Relaxed structures: C14H10Br4FeS9

Hydrostatic pressure was applied to C14H10Br4FeS9. The atoms and the lattice relaxed at each pressure.

C14H10Br4FeS9 (P-1), spin-polarized, relaxed in rVV10 (our DFT code):
{"group": "P-1", "cell": {"a": 7.672, "b": 8.839, "c": 19.424, "alpha": 98.56, "beta": 95.14, "gamma": 111.97}, "sites": [["Br", "2i", 0.0546, 0.2305, 0.8967], ["Br", "2i", 0.1214, 0.8174, 0.8875], ["Br", "2i", 0.1263, 0.1055, 0.2753], ["Br", "2i", 0.3865, 0.1917, 0.1183], ["C", "2i", 0.041, 0.2841, 0.6329], ["C", "2i", 0.1183, 0.3849, 0.5865], ["C", "2i", 0.1447, 0.8811, 0.4909], ["C", "2i", 0.1998, 0.5541, 0.7396], ["C", "2i", 0.2312, 0.5178, 0.061], ["C", "2i", 0.2734, 0.0042, 0.5444], ["C", "2i", 0.3335, 0.6213, 0.1322], ["C", "2i", 0.3405, 0.6258, 0.01], ["C", "2i", 0.3652, 0.6237, 0.7002], ["C", "2i", 0.4545, 0.7768, 0.1279], ["C", "2i", 0.4548, 0.715, 0.384], ["C", "2i", 0.4556, 0.8049, 0.0536], ["C", "2i", 0.4698, 0.7697, 0.2603], ["C", "2i", 0.4713, 0.1851, 0.6658], ["Fe", "2i", 0.0844, 0.0577, 0.1503], ["H", "2i", 0.0809, 0.5012, 0.0554], ["H", "2i", 0.0852, 0.5965, 0.7271], ["H", "2i", 0.2332, 0.393, 0.0527], ["H", "2i", 0.2436, 0.6261, 0.9651], ["H", "2i", 0.2514, 0.5927, 0.7965], ["H", "2i", 0.3855, 0.8903, 0.0451], ["H", "2i", 0.4001, 0.1398, 0.959], ["H", "2i", 0.431, 0.7602, 0.715], ["H", "2i", 0.4389, 0.575, 0.9885], ["H", "2i", 0.4764, 0.5771, 0.7112], ["S", "2i", 0.0245, 0.3058, 0.4964], ["S", "2i", 0.0971, 0.3266, 0.7249], ["S", "2i", 0.1427, 0.9091, 0.404], ["S", "2i", 0.2813, 0.5242, 0.3684], ["S", "2i", 0.2857, 0.9879, 0.6326], ["S", "2i", 0.2972, 0.5852, 0.6041], ["S", "2i", 0.3067, 0.5752, 0.2155], ["S", "2i", 0.4295, 0.0896, 0.793], ["S", "2i", 0.4318, 0.1914, 0.5277]]}

C14H10Br4FeS9 (P-1), spin-polarized, relaxed in BEEF-vdW (VASP):
{"group": "P-1", "cell": {"a": 8.217, "b": 9.541, "c": 19.788, "alpha": 98.78, "beta": 96.42, "gamma": 113.56}, "sites": [["Br", "2i", 0.0582, 0.2021, 0.9001], ["Br", "2i", 0.1104, 0.8114, 0.8805], ["Br", "2i", 0.1413, 0.1093, 0.2736], ["Br", "2i", 0.3626, 0.1947, 0.1143], ["C", "2i", 0.044, 0.2886, 0.6334], ["C", "2i", 0.1144, 0.3796, 0.587], ["C", "2i", 0.1376, 0.8789, 0.4882], ["C", "2i", 0.206, 0.5482, 0.7375], ["C", "2i", 0.2323, 0.5411, 0.0688], ["C", "2i", 0.2632, 0.9987, 0.5412], ["C", "2i", 0.3357, 0.6407, 0.1394], ["C", "2i", 0.3438, 0.6375, 0.0199], ["C", "2i", 0.3585, 0.6107, 0.6977], ["C", "2i", 0.4455, 0.8097, 0.0618], ["C", "2i", 0.4513, 0.7869, 0.1354], ["C", "2i", 0.4583, 0.173, 0.6615], ["C", "2i", 0.4733, 0.7334, 0.3872], ["C", "2i", 0.4791, 0.7831, 0.2655], ["Fe", "2i", 0.0832, 0.0694, 0.1499], ["H", "2i", 0.0944, 0.5327, 0.0618], ["H", "2i", 0.1003, 0.5873, 0.7254], ["H", "2i", 0.2228, 0.4224, 0.0611], ["H", "2i", 0.2593, 0.6281, 0.9714], ["H", "2i", 0.2609, 0.5878, 0.7933], ["H", "2i", 0.3694, 0.8788, 0.0525], ["H", "2i", 0.4209, 0.1302, 0.9502], ["H", "2i", 0.4248, 0.7385, 0.712], ["H", "2i", 0.4431, 0.5938, 0.0069], ["H", "2i", 0.4607, 0.5675, 0.7086], ["S", "2i", 0.0221, 0.2953, 0.4989], ["S", "2i", 0.1038, 0.3357, 0.7239], ["S", "2i", 0.1298, 0.8961, 0.4022], ["S", "2i", 0.2778, 0.9882, 0.6279], ["S", "2i", 0.2836, 0.5693, 0.6036], ["S", "2i", 0.308, 0.5541, 0.3716], ["S", "2i", 0.3197, 0.5998, 0.221], ["S", "2i", 0.4143, 0.1736, 0.5258], ["S", "2i", 0.4308, 0.0866, 0.7867]]}

C14H10Br4FeS9 (P-1), spin-polarized, relaxed in r2SCAN+D3(BJ) (our DFT code):
{"group": "P-1", "cell": {"a": 7.696, "b": 8.911, "c": 19.438, "alpha": 98.64, "beta": 95.68, "gamma": 112.0}, "sites": [["Br", "2i", 0.0524, 0.2194, 0.899], ["Br", "2i", 0.1162, 0.8118, 0.8851], ["Br", "2i", 0.134, 0.1069, 0.2737], ["Br", "2i", 0.3836, 0.1951, 0.118], ["C", "2i", 0.0402, 0.2805, 0.6325], ["C", "2i", 0.117, 0.38, 0.5867], ["C", "2i", 0.1432, 0.883, 0.4909], ["C", "2i", 0.2002, 0.5463, 0.7388], ["C", "2i", 0.2322, 0.5259, 0.0618], ["C", "2i", 0.2717, 0.0044, 0.5447], ["C", "2i", 0.3344, 0.6282, 0.133], ["C", "2i", 0.3442, 0.631, 0.0119], ["C", "2i", 0.3637, 0.6138, 0.6998], ["C", "2i", 0.4538, 0.8091, 0.0552], ["C", "2i", 0.4548, 0.7819, 0.1291], ["C", "2i", 0.4569, 0.7202, 0.3832], ["C", "2i", 0.4682, 0.1812, 0.6658], ["C", "2i", 0.4719, 0.7743, 0.2604], ["Fe", "2i", 0.0868, 0.0631, 0.1501], ["H", "2i", 0.084, 0.5123, 0.0555], ["H", "2i", 0.0878, 0.5894, 0.7266], ["H", "2i", 0.2309, 0.4019, 0.0538], ["H", "2i", 0.2513, 0.628, 0.9653], ["H", "2i", 0.2531, 0.5845, 0.7955], ["H", "2i", 0.3794, 0.8896, 0.0465], ["H", "2i", 0.4039, 0.1329, 0.957], ["H", "2i", 0.431, 0.7483, 0.7153], ["H", "2i", 0.446, 0.5826, 0.9938], ["H", "2i", 0.4727, 0.5664, 0.7105], ["S", "2i", 0.0239, 0.3009, 0.4973], ["S", "2i", 0.0964, 0.3229, 0.7238], ["S", "2i", 0.1409, 0.9099, 0.4049], ["S", "2i", 0.2824, 0.9887, 0.632], ["S", "2i", 0.2828, 0.5334, 0.367], ["S", "2i", 0.2937, 0.5773, 0.6048], ["S", "2i", 0.3091, 0.5834, 0.2154], ["S", "2i", 0.4288, 0.0876, 0.7919], ["S", "2i", 0.4309, 0.1875, 0.529]]}

C14H10Br4FeS9 (P-1), spin-polarized, relaxed in HSE06+D3(BJ) (our DFT code):
{"group": "P-1", "cell": {"a": 7.651, "b": 8.853, "c": 19.287, "alpha": 98.85, "beta": 95.21, "gamma": 111.7}, "sites": [["Br", "2i", 0.0516, 0.2238, 0.8976], ["Br", "2i", 0.1192, 0.8174, 0.8866], ["Br", "2i", 0.1299, 0.1067, 0.2751], ["Br", "2i", 0.384, 0.1918, 0.1185], ["C", "2i", 0.0431, 0.2861, 0.6326], ["C", "2i", 0.1187, 0.3842, 0.5859], ["C", "2i", 0.1426, 0.8787, 0.4902], ["C", "2i", 0.2012, 0.5531, 0.7381], ["C", "2i", 0.233, 0.5214, 0.0633], ["C", "2i", 0.2717, 0.0013, 0.5436], ["C", "2i", 0.3352, 0.6248, 0.1345], ["C", "2i", 0.34, 0.6269, 0.0123], ["C", "2i", 0.3643, 0.6203, 0.6982], ["C", "2i", 0.4547, 0.8041, 0.0555], ["C", "2i", 0.455, 0.7779, 0.1299], ["C", "2i", 0.4591, 0.7222, 0.3858], ["C", "2i", 0.4672, 0.1803, 0.6641], ["C", "2i", 0.4727, 0.7729, 0.2618], ["Fe", "2i", 0.0857, 0.0597, 0.1506], ["H", "2i", 0.0835, 0.505, 0.0579], ["H", "2i", 0.0874, 0.5955, 0.7257], ["H", "2i", 0.2356, 0.3979, 0.0551], ["H", "2i", 0.243, 0.6268, 0.9675], ["H", "2i", 0.254, 0.5936, 0.795], ["H", "2i", 0.3848, 0.8888, 0.0471], ["H", "2i", 0.4023, 0.1421, 0.9573], ["H", "2i", 0.4304, 0.7553, 0.7133], ["H", "2i", 0.4374, 0.576, 0.9906], ["H", "2i", 0.4747, 0.5735, 0.7091], ["S", "2i", 0.0247, 0.3033, 0.4967], ["S", "2i", 0.101, 0.3303, 0.7242], ["S", "2i", 0.1383, 0.9038, 0.4037], ["S", "2i", 0.282, 0.9884, 0.6314], ["S", "2i", 0.2866, 0.5347, 0.3703], ["S", "2i", 0.2948, 0.5817, 0.6032], ["S", "2i", 0.3116, 0.5819, 0.2177], ["S", "2i", 0.4291, 0.1839, 0.5266], ["S", "2i", 0.4291, 0.0904, 0.7913]]}

C14H10Br4FeS9 (P-1), spin-polarized, relaxed in LDA (CP2K):
{"group": "P-1", "cell": {"a": 7.409, "b": 8.518, "c": 19.168, "alpha": 98.05, "beta": 95.57, "gamma": 111.38}, "sites": [["Br", "2i", 0.0542, 0.2357, 0.8942], ["Br", "2i", 0.1241, 0.817, 0.8859], ["Br", "2i", 0.1272, 0.1013, 0.2763], ["Br", "2i", 0.3898, 0.1915, 0.1203], ["C", "2i", 0.0374, 0.2849, 0.633], ["C", "2i", 0.1174, 0.3908, 0.587], ["C", "2i", 0.1458, 0.8772, 0.4918], ["C", "2i", 0.1972, 0.5541, 0.7397], ["C", "2i", 0.2287, 0.5145, 0.0596], ["C", "2i", 0.274, 0.0026, 0.5463], ["C", "2i", 0.3326, 0.6183, 0.1308], ["C", "2i", 0.3391, 0.6245, 0.0084], ["C", "2i", 0.3662, 0.6261, 0.7009], ["C", "2i", 0.4547, 0.7124, 0.382], ["C", "2i", 0.4577, 0.777, 0.1261], ["C", "2i", 0.4578, 0.806, 0.0518], ["C", "2i", 0.4692, 0.1844, 0.6676], ["C", "2i", 0.4716, 0.7687, 0.2581], ["Fe", "2i", 0.0854, 0.0549, 0.1522], ["H", "2i", 0.0729, 0.498, 0.054], ["H", "2i", 0.0785, 0.5995, 0.7274], ["H", "2i", 0.2294, 0.3842, 0.0514], ["H", "2i", 0.2386, 0.6269, 0.9629], ["H", "2i", 0.2502, 0.5932, 0.7977], ["H", "2i", 0.3866, 0.8971, 0.0436], ["H", "2i", 0.3932, 0.1371, 0.9612], ["H", "2i", 0.4373, 0.767, 0.7176], ["H", "2i", 0.4391, 0.5704, 0.9857], ["H", "2i", 0.4813, 0.5756, 0.7112], ["S", "2i", 0.024, 0.3151, 0.4967], ["S", "2i", 0.0928, 0.3234, 0.7248], ["S", "2i", 0.1482, 0.9102, 0.4054], ["S", "2i", 0.2788, 0.5175, 0.3643], ["S", "2i", 0.2834, 0.9841, 0.6344], ["S", "2i", 0.298, 0.5944, 0.6056], ["S", "2i", 0.3042, 0.5714, 0.2142], ["S", "2i", 0.4235, 0.0884, 0.7951], ["S", "2i", 0.432, 0.1945, 0.5297]]}

C14H10Br4FeS9 (P-1), at 2 GPa, spin-polarized, relaxed in rVV10 (our DFT code):
{"group": "P-1", "cell": {"a": 7.321, "b": 8.512, "c": 19.001, "alpha": 98.64, "beta": 94.07, "gamma": 111.05}, "sites": [["Br", "2i", 0.06, 0.2449, 0.8966], ["Br", "2i", 0.1144, 0.1063, 0.2753], ["Br", "2i", 0.1273, 0.8225, 0.8942], ["Br", "2i", 0.3969, 0.1918, 0.1198], ["C", "2i", 0.0416, 0.2814, 0.6344], ["C", "2i", 0.1211, 0.3862, 0.587], ["C", "2i", 0.1475, 0.8835, 0.4904], ["C", "2i", 0.196, 0.5577, 0.7424], ["C", "2i", 0.2325, 0.5061, 0.0566], ["C", "2i", 0.2795, 0.0084, 0.5442], ["C", "2i", 0.3326, 0.6116, 0.1289], ["C", "2i", 0.342, 0.6204, 0.0046], ["C", "2i", 0.3687, 0.6308, 0.7019], ["C", "2i", 0.4458, 0.705, 0.3847], ["C", "2i", 0.451, 0.7735, 0.1243], ["C", "2i", 0.4516, 0.8042, 0.0488], ["C", "2i", 0.4615, 0.7631, 0.2587], ["C", "2i", 0.48, 0.1911, 0.6663], ["Fe", "2i", 0.0813, 0.05, 0.149], ["H", "2i", 0.0749, 0.4857, 0.0514], ["H", "2i", 0.0753, 0.6012, 0.73], ["H", "2i", 0.2403, 0.6188, 0.9593], ["H", "2i", 0.2409, 0.3789, 0.0477], ["H", "2i", 0.2471, 0.5963, 0.8003], ["H", "2i", 0.3716, 0.8888, 0.0404], ["H", "2i", 0.3991, 0.1344, 0.9646], ["H", "2i", 0.4334, 0.7713, 0.7167], ["H", "2i", 0.4493, 0.5727, 0.9818], ["H", "2i", 0.4865, 0.5837, 0.7129], ["S", "2i", 0.0253, 0.3081, 0.4957], ["S", "2i", 0.0961, 0.3239, 0.728], ["S", "2i", 0.1467, 0.916, 0.4024], ["S", "2i", 0.2687, 0.509, 0.3692], ["S", "2i", 0.2949, 0.9875, 0.6335], ["S", "2i", 0.3024, 0.5618, 0.2135], ["S", "2i", 0.303, 0.5918, 0.6043], ["S", "2i", 0.4382, 0.2017, 0.5262], ["S", "2i", 0.4388, 0.089, 0.7954]]}

C14H10Br4FeS9 (P-1), at 4 GPa, spin-polarized, relaxed in rVV10 (our DFT code):
{"group": "P-1", "cell": {"a": 7.198, "b": 8.172, "c": 18.613, "alpha": 100.17, "beta": 91.86, "gamma": 108.93}, "sites": [["Br", "2i", 0.0243, 0.2658, 0.8965], ["Br", "2i", 0.1079, 0.1049, 0.2718], ["Br", "2i", 0.12, 0.8534, 0.9104], ["Br", "2i", 0.4257, 0.1788, 0.1236], ["C", "2i", 0.0344, 0.2836, 0.6371], ["C", "2i", 0.1143, 0.3868, 0.5876], ["C", "2i", 0.1498, 0.8875, 0.488], ["C", "2i", 0.1781, 0.5727, 0.7445], ["C", "2i", 0.2492, 0.4829, 0.0556], ["C", "2i", 0.2792, 0.0152, 0.5417], ["C", "2i", 0.3369, 0.6046, 0.0011], ["C", "2i", 0.3489, 0.5912, 0.1282], ["C", "2i", 0.3545, 0.6411, 0.7025], ["C", "2i", 0.45, 0.6953, 0.3884], ["C", "2i", 0.4734, 0.202, 0.6643], ["C", "2i", 0.4735, 0.7491, 0.2594], ["C", "2i", 0.4753, 0.7518, 0.1225], ["C", "2i", 0.4897, 0.7776, 0.0452], ["Fe", "2i", 0.0995, 0.038, 0.1437], ["H", "2i", 0.0564, 0.6179, 0.7304], ["H", "2i", 0.0894, 0.4513, 0.0548], ["H", "2i", 0.2196, 0.6355, 0.9737], ["H", "2i", 0.2218, 0.6172, 0.8036], ["H", "2i", 0.2743, 0.3561, 0.0439], ["H", "2i", 0.3593, 0.2014, 0.9697], ["H", "2i", 0.4028, 0.5392, 0.9578], ["H", "2i", 0.4159, 0.7858, 0.7163], ["H", "2i", 0.4541, 0.8944, 0.0376], ["H", "2i", 0.4735, 0.5913, 0.7143], ["S", "2i", 0.0206, 0.3043, 0.4953], ["S", "2i", 0.0852, 0.3328, 0.7321], ["S", "2i", 0.1516, 0.9172, 0.3982], ["S", "2i", 0.2736, 0.4979, 0.3736], ["S", "2i", 0.2941, 0.9944, 0.6323], ["S", "2i", 0.2952, 0.594, 0.6031], ["S", "2i", 0.3109, 0.5464, 0.2149], ["S", "2i", 0.4146, 0.107, 0.7966], ["S", "2i", 0.4369, 0.2092, 0.5217]]}

C14H10Br4FeS9 (P-1), at 4 GPa, spin-polarized, relaxed in r2SCAN+D3(BJ) (our DFT code):
{"group": "P-1", "cell": {"a": 7.171, "b": 8.149, "c": 18.571, "alpha": 100.17, "beta": 92.44, "gamma": 108.92}, "sites": [["Br", "2i", 0.0209, 0.2629, 0.8964], ["Br", "2i", 0.1164, 0.1041, 0.2717], ["Br", "2i", 0.1173, 0.8517, 0.9081], ["Br", "2i", 0.4237, 0.1774, 0.1224], ["C", "2i", 0.0355, 0.2834, 0.6361], ["C", "2i", 0.116, 0.3865, 0.5871], ["C", "2i", 0.148, 0.8863, 0.4891], ["C", "2i", 0.1807, 0.5704, 0.7435], ["C", "2i", 0.2487, 0.4831, 0.0548], ["C", "2i", 0.278, 0.0139, 0.5432], ["C", "2i", 0.3378, 0.6036, 0.0007], ["C", "2i", 0.3486, 0.5913, 0.1275], ["C", "2i", 0.3564, 0.638, 0.702], ["C", "2i", 0.4498, 0.6985, 0.3872], ["C", "2i", 0.4728, 0.2, 0.6654], ["C", "2i", 0.4733, 0.7499, 0.2584], ["C", "2i", 0.4767, 0.7508, 0.1221], ["C", "2i", 0.4916, 0.7759, 0.0451], ["Fe", "2i", 0.1018, 0.0386, 0.1446], ["H", "2i", 0.0598, 0.6166, 0.7296], ["H", "2i", 0.0894, 0.4519, 0.0531], ["H", "2i", 0.2214, 0.6347, 0.9728], ["H", "2i", 0.2259, 0.6143, 0.8023], ["H", "2i", 0.2733, 0.3568, 0.0436], ["H", "2i", 0.3578, 0.2037, 0.969], ["H", "2i", 0.403, 0.5375, 0.9581], ["H", "2i", 0.4189, 0.782, 0.7163], ["H", "2i", 0.4575, 0.8928, 0.0372], ["H", "2i", 0.4742, 0.587, 0.7138], ["S", "2i", 0.0219, 0.3045, 0.4952], ["S", "2i", 0.086, 0.3326, 0.7304], ["S", "2i", 0.1501, 0.9156, 0.4], ["S", "2i", 0.2726, 0.5029, 0.3721], ["S", "2i", 0.2919, 0.9949, 0.6334], ["S", "2i", 0.2961, 0.5925, 0.6034], ["S", "2i", 0.3094, 0.5489, 0.2138], ["S", "2i", 0.4132, 0.1088, 0.7971], ["S", "2i", 0.4371, 0.2052, 0.5233]]}

C14H10Br4FeS9 (P-1), at 4 GPa, spin-polarized, relaxed in HSE06+D3(BJ) (our DFT code):
{"group": "P-1", "cell": {"a": 7.132, "b": 8.077, "c": 18.492, "alpha": 100.09, "beta": 92.22, "gamma": 108.72}, "sites": [["Br", "2i", 0.0267, 0.2663, 0.8962], ["Br", "2i", 0.1169, 0.1041, 0.2723], ["Br", "2i", 0.1173, 0.8513, 0.9079], ["Br", "2i", 0.4244, 0.1778, 0.1229], ["C", "2i", 0.0362, 0.2852, 0.6359], ["C", "2i", 0.1171, 0.3881, 0.5867], ["C", "2i", 0.1473, 0.8843, 0.4887], ["C", "2i", 0.1807, 0.5721, 0.7427], ["C", "2i", 0.2501, 0.4846, 0.0562], ["C", "2i", 0.2776, 0.0121, 0.5427], ["C", "2i", 0.3376, 0.6061, 0.0021], ["C", "2i", 0.3492, 0.5932, 0.1289], ["C", "2i", 0.3565, 0.6396, 0.7009], ["C", "2i", 0.4513, 0.7001, 0.3883], ["C", "2i", 0.4709, 0.1981, 0.6643], ["C", "2i", 0.475, 0.7513, 0.2593], ["C", "2i", 0.4778, 0.7526, 0.1231], ["C", "2i", 0.4934, 0.7773, 0.0459], ["Fe", "2i", 0.1014, 0.0366, 0.1448], ["H", "2i", 0.0593, 0.6189, 0.7289], ["H", "2i", 0.09, 0.4518, 0.0546], ["H", "2i", 0.2203, 0.6394, 0.9755], ["H", "2i", 0.2258, 0.617, 0.8017], ["H", "2i", 0.2773, 0.3582, 0.0451], ["H", "2i", 0.3558, 0.2051, 0.9684], ["H", "2i", 0.4007, 0.5395, 0.9583], ["H", "2i", 0.4193, 0.7845, 0.7154], ["H", "2i", 0.4617, 0.8963, 0.0378], ["H", "2i", 0.4748, 0.5879, 0.7126], ["S", "2i", 0.0236, 0.3057, 0.495], ["S", "2i", 0.0868, 0.3342, 0.7304], ["S", "2i", 0.1494, 0.9138, 0.3996], ["S", "2i", 0.2744, 0.5038, 0.3733], ["S", "2i", 0.2886, 0.9943, 0.6329], ["S", "2i", 0.2968, 0.5951, 0.6027], ["S", "2i", 0.3109, 0.5509, 0.2154], ["S", "2i", 0.4115, 0.1073, 0.7963], ["S", "2i", 0.4365, 0.2041, 0.5224]]}

C14H10Br4FeS9 (P-1), at 4 GPa, spin-polarized, relaxed in vdW-DF-cx (SIESTA):
{"group": "P-1", "cell": {"a": 7.069, "b": 7.986, "c": 18.603, "alpha": 100.04, "beta": 91.34, "gamma": 107.77}, "sites": [["Br", "2i", 0.0275, 0.2679, 0.8954], ["Br", "2i", 0.1065, 0.1024, 0.2706], ["Br", "2i", 0.1193, 0.8563, 0.9102], ["Br", "2i", 0.431, 0.1834, 0.1268], ["C", "2i", 0.0302, 0.2742, 0.6372], ["C", "2i", 0.1123, 0.3823, 0.587], ["C", "2i", 0.1508, 0.892, 0.488], ["C", "2i", 0.1734, 0.565, 0.7439], ["C", "2i", 0.2472, 0.4803, 0.0549], ["C", "2i", 0.2823, 0.0209, 0.5427], ["C", "2i", 0.3368, 0.6043, 0.0002], ["C", "2i", 0.3463, 0.5888, 0.128], ["C", "2i", 0.3537, 0.6332, 0.7013], ["C", "2i", 0.4438, 0.6914, 0.3887], ["C", "2i", 0.4716, 0.7485, 0.2583], ["C", "2i", 0.4744, 0.2026, 0.6646], ["C", "2i", 0.4768, 0.7529, 0.1215], ["C", "2i", 0.4898, 0.7795, 0.0434], ["Fe", "2i", 0.1043, 0.0359, 0.1438], ["H", "2i", 0.0478, 0.6152, 0.7294], ["H", "2i", 0.0815, 0.4495, 0.0545], ["H", "2i", 0.2148, 0.6389, 0.9728], ["H", "2i", 0.2164, 0.6104, 0.8044], ["H", "2i", 0.2742, 0.3473, 0.0434], ["H", "2i", 0.3529, 0.1976, 0.9725], ["H", "2i", 0.4053, 0.5353, 0.9553], ["H", "2i", 0.4188, 0.7835, 0.7162], ["H", "2i", 0.4493, 0.9017, 0.0364], ["H", "2i", 0.4766, 0.577, 0.7121], ["S", "2i", 0.019, 0.3032, 0.4945], ["S", "2i", 0.0807, 0.3219, 0.7322], ["S", "2i", 0.1575, 0.9281, 0.3986], ["S", "2i", 0.263, 0.4929, 0.3724], ["S", "2i", 0.2933, 0.994, 0.6331], ["S", "2i", 0.2947, 0.5918, 0.6025], ["S", "2i", 0.3049, 0.5441, 0.2155], ["S", "2i", 0.4094, 0.1055, 0.7978], ["S", "2i", 0.4426, 0.216, 0.5214]]}
